Relaxed structures: NiFe

In NiFe, every Fe atom was replaced by Mn, Ru, W or Pt. Each began in the structure of NiFe, and the atoms and the lattice relaxed within its symmetry.

NiW (R-3m), held on the lattice of NiFe, spin-polarized, relaxed in PBEsol (VASP):
{"group": "R-3m", "cell": {"a": 2.473, "c": 12.211}, "sites": [["Ni", "3a", 0, 0, 0], ["W", "3b", 0, 0, 0.5]]}
